Relaxed structures: ScN

In ScN, a fraction x of the Sc atoms was replaced by Al. Every composition used one cell of 8 atoms with 4 of these sites, and the atoms and the lattice relaxed.

Sc3AlN4 (Pm-3m), relaxed in r2SCAN:
{"group": "Pm-3m", "cell": {"a": 4.412}, "sites": [["Al", "1a", 0, 0, 0], ["N", "1b", 0.5, 0.5, 0.5], ["N", "3d", 0, 0, 0.5], ["Sc", "3c", 0, 0.5, 0.5]]}
